Relaxed structures: HfSe3

One point defect at a time was put into a sheet of HfSe3: Se vacancy (4-fold site); Hf vacancy. The perfect cell has 32 atoms. Its lattice was held, and the atoms relaxed.

A sheet of HfSe3, relaxed in r2SCAN:
32
Lattice="7.4869 5.4557 0 -7.4869 5.4557 0 0 0 19.3147" pbc="T T F"
Se -4.679 3.518 6.574
Se -0.936 3.518 6.574
Se 2.808 3.518 6.574
Se -4.679 5.873 6.574
Se -0.936 5.873 6.574
Se 2.808 5.873 6.574
Se 6.551 5.873 6.574
Se -0.936 8.974 6.574
Hf -2.808 4.696 8.19
Hf 0.936 4.696 8.19
Hf 4.679 4.696 8.19
Hf 0.936 10.152 8.19
Se 0.936 1.968 9.163
Se -2.808 7.424 9.163
Se 0.936 7.424 9.163
Se 4.679 7.424 9.163
Se -4.679 4.696 10.152
Se -0.936 4.696 10.152
Se 2.808 4.696 10.152
Se -0.936 10.152 10.152
Hf -0.936 1.968 11.125
Hf -4.679 7.424 11.125
Hf -0.936 7.424 11.125
Hf 2.808 7.424 11.125
Se 0.936 0.79 12.74
Se -2.808 3.145 12.74
Se 0.936 3.145 12.74
Se -2.808 6.246 12.74
Se 0.936 6.246 12.74
Se 4.679 6.246 12.74
Se -2.808 8.601 12.74
Se 0.936 8.601 12.74

A neutral Se vacancy (4-fold site) in a sheet of HfSe3, 32-atom cell, relaxed in r2SCAN:
31
Lattice="7.4869 5.4557 0 -7.4869 5.4557 0 0 0 19.3147" pbc="T T F"
Se -0.997 3.433 6.546
Se -0.997 5.958 6.546
Se 6.612 5.958 6.546
Se -0.874 8.889 6.546
Se -4.679 3.443 6.603
Se -4.679 5.949 6.603
Se 2.808 3.445 6.68
Se 2.808 5.946 6.68
Hf 0.797 4.696 8.036
Hf 4.818 4.696 8.036
Hf -2.839 4.696 8.143
Hf 0.967 10.152 8.143
Se 0.975 2.049 9.219
Se 0.975 7.342 9.219
Se 4.64 7.342 9.219
Se -2.847 7.505 9.219
Se -0.92 4.696 10.106
Se -0.952 10.152 10.106
Se -4.679 4.696 10.153
Hf -0.936 1.968 11.172
Hf -4.679 7.226 11.228
Hf -0.936 7.424 11.172
Hf 2.808 7.622 11.228
Se 1.009 3.216 12.657
Se 1.009 6.176 12.657
Se 4.607 6.176 12.657
Se -2.88 8.672 12.657
Se 0.871 0.704 12.774
Se -2.742 3.232 12.774
Se -2.742 6.16 12.774
Se 0.871 8.687 12.774

A neutral Se vacancy (4-fold site) in a sheet of HfSe3, 32-atom cell, relaxed in PBEsol:
31
Lattice="7.3897 5.3249 0 -7.3897 5.3249 0 0 0 19.3147" pbc="T T F"
Se -0.985 3.305 6.571
Se -4.619 5.858 6.628
Se -0.985 5.861 6.571
Se 6.527 5.861 6.571
Se -0.863 8.63 6.571
Se 2.771 8.634 6.628
Se 2.771 3.311 6.688
Se 2.771 5.855 6.688
Hf 0.799 4.583 8.042
Hf 4.743 4.583 8.042
Hf -2.802 4.583 8.15
Hf 0.954 9.908 8.15
Se 0.952 1.993 9.208
Se 0.952 7.173 9.208
Se 4.591 7.173 9.208
Se -2.799 7.318 9.208
Se -0.899 4.583 10.119
Se -0.949 9.908 10.119
Se -4.619 4.583 10.163
Hf -0.924 1.921 11.18
Hf -4.619 7.082 11.216
Hf -0.924 7.246 11.18
Hf 2.771 7.409 11.216
Se 0.99 3.194 12.643
Se 0.99 5.972 12.643
Se 4.552 5.972 12.643
Se -2.838 8.519 12.643
Se 0.871 0.637 12.746
Se -2.719 3.205 12.746
Se -2.719 5.961 12.746
Se 0.871 8.53 12.746

A neutral Hf vacancy in a sheet of HfSe3, 32-atom cell, relaxed in r2SCAN:
31
Lattice="7.4869 5.4557 0 -7.4869 5.4557 0 0 0 19.3147" pbc="T T F"
Se -1.522 3.561 6.256
Se 3.394 3.561 6.256
Se -1.522 5.831 6.256
Se 3.394 5.831 6.256
Se -4.808 3.543 6.584
Se -4.808 5.848 6.584
Se 6.679 5.848 6.584
Se -0.807 8.999 6.584
Hf -2.786 4.696 8.307
Hf 4.658 4.696 8.307
Hf 0.936 10.152 8.428
Se 0.936 1.903 9.199
Se -2.808 7.424 9.191
Se 4.679 7.424 9.191
Se 0.936 7.489 9.199
Se -0.914 4.696 10.152
Se 2.785 4.696 10.152
Se -4.637 4.696 10.266
Se -0.978 10.152 10.266
Hf -0.918 2.002 11.153
Hf -0.918 7.389 11.153
Hf 2.79 7.389 11.153
Hf -4.697 7.458 11.153
Se 0.936 0.815 12.809
Se -2.799 3.145 12.769
Se 0.936 3.167 12.776
Se -2.799 6.247 12.769
Se 0.936 6.225 12.776
Se 4.67 6.247 12.769
Se -2.816 8.601 12.769
Se 0.936 8.577 12.809

A neutral Hf vacancy in a sheet of HfSe3, 32-atom cell, relaxed in PBEsol:
31
Lattice="7.3897 5.3249 0 -7.3897 5.3249 0 0 0 19.3147" pbc="T T F"
Se -1.504 3.435 6.272
Se 3.352 3.435 6.272
Se -1.504 5.731 6.272
Se 3.352 5.731 6.272
Se -4.753 5.751 6.623
Se 6.601 5.751 6.623
Se -0.789 8.74 6.623
Se 2.637 8.74 6.623
Hf -2.776 4.583 8.285
Hf 4.624 4.583 8.285
Hf 0.924 9.908 8.423
Se 0.924 1.893 9.186
Se -2.771 7.246 9.184
Se 4.619 7.246 9.184
Se 0.924 7.273 9.186
Se -0.893 4.583 10.158
Se 2.74 4.583 10.158
Se -4.577 4.583 10.282
Se -0.965 9.908 10.282
Hf -0.906 1.948 11.159
Hf -0.906 7.218 11.159
Hf 2.754 7.218 11.159
Hf -4.636 7.273 11.159
Se -2.753 3.119 12.738
Se -2.753 6.048 12.738
Se 4.601 6.048 12.738
Se -2.789 8.444 12.738
Se 0.924 0.746 12.788
Se 0.924 3.128 12.759
Se 0.924 6.038 12.759
Se 0.924 8.421 12.788
